Relaxed structures: InGaPAs

In InGaPAs, every Ga atom was replaced by B, Al or Sb. Each began in the structure of InGaPAs, and the atoms and the lattice relaxed within its symmetry.

InAlPAs (Pmm2), held on the lattice of InGaPAs, relaxed in PBEsol:
{"group": "Pmm2", "cell": {"a": 4.052, "b": 4.078, "c": 5.794}, "sites": [["Al", "1c", 0.5, 0, 0.7421], ["As", "1d", 0.5, 0.5, 0.9783], ["In", "1b", 0, 0.5, 0.2589], ["P", "1a", 0, 0, 0.5208]]}
